Crystal record: Cu6Si2O7 (P2/c)

This crystal was modelled from Ag6Si2O7 (P2/c) by replacing Ag by Cu.

Structure relaxed by r2SCAN in the program VASP. Also run on that structure: G0W0@r2SCAN (VASP). Relaxed separately: PBEsol (Quantum ESPRESSO).

Computing times, on virtual CPUs of a shared AMD EPYC server
Method | k-points | One run
r2SCAN (VASP) | 3×4×2 | not given
PBEsol (Quantum ESPRESSO) | 3×4×2 | 4.9 min on 16 CPUs
HSEsol (VASP) | 2×2×1 | not given
HSE06 (Quantum ESPRESSO) | 2×2×1 | 39 min on 16 CPUs
G0W0@r2SCAN (VASP) | 2×2×1 | not given
evGW0@r2SCAN (VASP) | 2×2×1 | not given
One run is the wall time to compute the 30-atom cell from scratch, at fixed geometry with those k-points, plus any analysis of its bands, orbitals and charges, which differs between methods.

An atom moved by 1.0 Å as the cell relaxed, so its bonds may not be those that it was built with. The G0W0@r2SCAN gap is rough, as its basis and k-mesh aren't fully converged.

Property | r2SCAN | G0W0@r2SCAN | PBEsol
Band gap (eV) | 0.45 | 1.28 | 0.20
Formation energy (eV/atom) | −1.362 | n/a | −1.209
Volume per atom (Å³) | 11.45 | n/a | 11.16
Harmonic-mean electron mass (m_e) | 1.071 | n/a | n/a

In r2SCAN the gap is indirect; the valence edge is mainly Cu d; the conduction edge is mainly Cu d. The self-consistent evGW0@r2SCAN in the program VASP gives a band gap of 1.44 eV.

At 0 K, the machine-learned potential SevenNet-0 finds it unstable, with imaginary vibration at the zone centre (down to 34i cm⁻¹).

data_Cu6Si2O7
_symmetry_space_group_name_H-M 'P2/c'
_symmetry_Int_Tables_number 13
_cell_length_a 7.499
_cell_length_b 5.188
_cell_length_c 9.437
_cell_angle_alpha 90
_cell_angle_beta 110.72
_cell_angle_gamma 90
loop_
_atom_site_label
_atom_site_fract_x
_atom_site_fract_y
_atom_site_fract_z
O1 0.2002 0.133 0.0353
O2 0 0.2209 0.75
O3 0.368 0.1417 0.8233
O4 0.2478 0.4195 0.4132
Si1 0.2087 0.7332 0.3807
Cu1 0.3516 0.6932 0.1287
Cu2 0.0215 0.2713 0.4342
Cu3 0.3236 0.255 0.2496